Relaxed structures: Mg5ZnO6

In Mg5ZnO6 at 5 GPa, every Zn atom was replaced by Cu, Cd, Sn or Hg. Each began in the structure of Mg5ZnO6, and the atoms and the lattice relaxed at 5 GPa within its symmetry.

Mg5ZnO6 (Cmmm), at 5 GPa, relaxed in r2SCAN (VASP):
{"group": "Cmmm", "cell": {"a": 4.172, "b": 12.522, "c": 4.171}, "sites": [["Mg", "2a", 0, 0, 0], ["Mg", "4i", 0, 0.3332, 0], ["Mg", "4j", 0, 0.1658, 0.5], ["O", "2b", 0, 0.5, 0], ["O", "2d", 0, 0, 0.5], ["O", "4i", 0, 0.1658, 0], ["O", "4j", 0, 0.3306, 0.5], ["Zn", "2c", 0, 0.5, 0.5]]}

Mg5CuO6 (Cmmm), at 5 GPa, spin-polarized, relaxed in r2SCAN (VASP):
{"group": "Cmmm", "cell": {"a": 4.165, "b": 12.445, "c": 4.165}, "sites": [["Cu", "2c", 0, 0.5, 0.5], ["Mg", "2a", 0, 0, 0], ["Mg", "4i", 0, 0.334, 0], ["Mg", "4j", 0, 0.1649, 0.5], ["O", "2b", 0, 0.5, 0], ["O", "2d", 0, 0, 0.5], ["O", "4i", 0, 0.1662, 0], ["O", "4j", 0, 0.3318, 0.5]]}

Mg5CuO6 (Cmmm), at 5 GPa, spin-polarized, relaxed in PBEsol (VASP):
{"group": "Cmmm", "cell": {"a": 4.161, "b": 12.522, "c": 4.161}, "sites": [["Cu", "2c", 0, 0.5, 0.5], ["Mg", "2a", 0, 0, 0], ["Mg", "4i", 0, 0.3339, 0], ["Mg", "4j", 0, 0.1649, 0.5], ["O", "2b", 0, 0.5, 0], ["O", "2d", 0, 0, 0.5], ["O", "4i", 0, 0.166, 0], ["O", "4j", 0, 0.3314, 0.5]]}

Mg5CdO6 (Cmmm), at 5 GPa, relaxed in r2SCAN (VASP):
{"group": "Cmmm", "cell": {"a": 4.3, "b": 12.778, "c": 4.289}, "sites": [["Cd", "2c", 0, 0.5, 0.5], ["Mg", "2a", 0, 0, 0], ["Mg", "4i", 0, 0.3303, 0], ["Mg", "4j", 0, 0.1663, 0.5], ["O", "2b", 0, 0.5, 0], ["O", "2d", 0, 0, 0.5], ["O", "4i", 0, 0.1641, 0], ["O", "4j", 0, 0.3225, 0.5]]}

Mg5CdO6 (Cmmm), at 5 GPa, relaxed in PBEsol (VASP):
{"group": "Cmmm", "cell": {"a": 4.304, "b": 12.8, "c": 4.293}, "sites": [["Cd", "2c", 0, 0.5, 0.5], ["Mg", "2a", 0, 0, 0], ["Mg", "4i", 0, 0.3305, 0], ["Mg", "4j", 0, 0.1661, 0.5], ["O", "2b", 0, 0.5, 0], ["O", "2d", 0, 0, 0.5], ["O", "4i", 0, 0.1641, 0], ["O", "4j", 0, 0.3227, 0.5]]}

Mg5SnO6 (Cmmm), at 5 GPa, relaxed in r2SCAN (VASP):
{"group": "Cmmm", "cell": {"a": 4.425, "b": 12.97, "c": 4.39}, "sites": [["Mg", "2a", 0, 0, 0], ["Mg", "4i", 0, 0.3274, 0], ["Mg", "4j", 0, 0.1661, 0.5], ["O", "2b", 0, 0.5, 0], ["O", "2d", 0, 0, 0.5], ["O", "4i", 0, 0.1636, 0], ["O", "4j", 0, 0.3182, 0.5], ["Sn", "2c", 0, 0.5, 0.5]]}

Mg5SnO6 (Cmmm), at 5 GPa, relaxed in PBEsol (VASP):
{"group": "Cmmm", "cell": {"a": 4.424, "b": 12.982, "c": 4.395}, "sites": [["Mg", "2a", 0, 0, 0], ["Mg", "4i", 0, 0.3276, 0], ["Mg", "4j", 0, 0.1661, 0.5], ["O", "2b", 0, 0.5, 0], ["O", "2d", 0, 0, 0.5], ["O", "4i", 0, 0.1637, 0], ["O", "4j", 0, 0.3189, 0.5], ["Sn", "2c", 0, 0.5, 0.5]]}

Mg5HgO6 (Cmmm), at 5 GPa, relaxed in r2SCAN (VASP):
{"group": "Cmmm", "cell": {"a": 4.354, "b": 12.946, "c": 4.321}, "sites": [["Hg", "2c", 0, 0.5, 0.5], ["Mg", "2a", 0, 0, 0], ["Mg", "4i", 0, 0.3289, 0], ["Mg", "4j", 0, 0.1656, 0.5], ["O", "2b", 0, 0.5, 0], ["O", "2d", 0, 0, 0.5], ["O", "4i", 0, 0.1627, 0], ["O", "4j", 0, 0.3183, 0.5]]}

Mg5HgO6 (Cmmm), at 5 GPa, relaxed in PBEsol (VASP):
{"group": "Cmmm", "cell": {"a": 4.353, "b": 12.97, "c": 4.324}, "sites": [["Hg", "2c", 0, 0.5, 0.5], ["Mg", "2a", 0, 0, 0], ["Mg", "4i", 0, 0.3291, 0], ["Mg", "4j", 0, 0.1655, 0.5], ["O", "2b", 0, 0.5, 0], ["O", "2d", 0, 0, 0.5], ["O", "4i", 0, 0.1627, 0], ["O", "4j", 0, 0.3186, 0.5]]}
